Relaxed structures: Hf3Zr3AlSn

In Hf3Zr3AlSn, every Sn atom was replaced by Ge or Pb. Each began in the structure of Hf3Zr3AlSn, and the atoms and the lattice relaxed within its symmetry.

Hf3Zr3AlSn (R-3), relaxed in r2SCAN (VASP):
{"group": "R-3", "cell": {"a": 7.854, "c": 19.246}, "sites": [["Al", "3a", 0, 0, 0], ["Al", "3b", 0, 0, 0.5], ["Hf", "18f", 0.0039, 0.25, 0.1248], ["Sn", "6c", 0, 0, 0.2489], ["Zr", "18f", 0.0001, 0.7486, 0.3758]]}

Hf3Zr3AlSn (R-3), relaxed in PBEsol (VASP):
{"group": "R-3", "cell": {"a": 7.775, "c": 19.049}, "sites": [["Al", "3a", 0, 0, 0], ["Al", "3b", 0, 0, 0.5], ["Hf", "18f", 0.0033, 0.7532, 0.1248], ["Sn", "6c", 0, 0, 0.2495], ["Zr", "18f", 0.0004, 0.7489, 0.6242]]}

Hf3Zr3AlGe (R-3), relaxed in PBEsol (VASP):
{"group": "R-3", "cell": {"a": 7.666, "c": 18.782}, "sites": [["Al", "3a", 0, 0, 0], ["Al", "3b", 0, 0, 0.5], ["Ge", "6c", 0, 0, 0.2484], ["Hf", "18f", 0.0024, 0.7532, 0.1252], ["Zr", "18f", 0.0025, 0.2529, 0.3753]]}

Hf3Zr3AlPb (R-3), relaxed in PBEsol (VASP):
{"group": "R-3", "cell": {"a": 7.809, "c": 19.128}, "sites": [["Al", "3a", 0, 0, 0], ["Al", "3b", 0, 0, 0.5], ["Hf", "18f", 0.0039, 0.7535, 0.1247], ["Pb", "6c", 0, 0, 0.2501], ["Zr", "18f", 0.0014, 0.7493, 0.624]]}

Hf3Zr3AlGe (R-3), held on the lattice of Hf3Zr3AlSn, relaxed in r2SCAN (VASP):
{"group": "R-3", "cell": {"a": 7.854, "c": 19.247}, "sites": [["Al", "3a", 0, 0, 0], ["Al", "3b", 0, 0, 0.5], ["Ge", "6c", 0, 0, 0.2474], ["Hf", "18f", 0.0034, 0.2487, 0.1253], ["Zr", "18f", 0.0031, 0.7493, 0.3755]]}

Hf3Zr3AlGe (R-3), held on the lattice of Hf3Zr3AlSn, relaxed in PBEsol (VASP):
{"group": "R-3", "cell": {"a": 7.775, "c": 19.049}, "sites": [["Al", "3a", 0, 0, 0], ["Al", "3b", 0, 0, 0.5], ["Ge", "6c", 0, 0, 0.2483], ["Hf", "18f", 0.0025, 0.249, 0.1253], ["Zr", "18f", 0.0025, 0.7495, 0.3754]]}
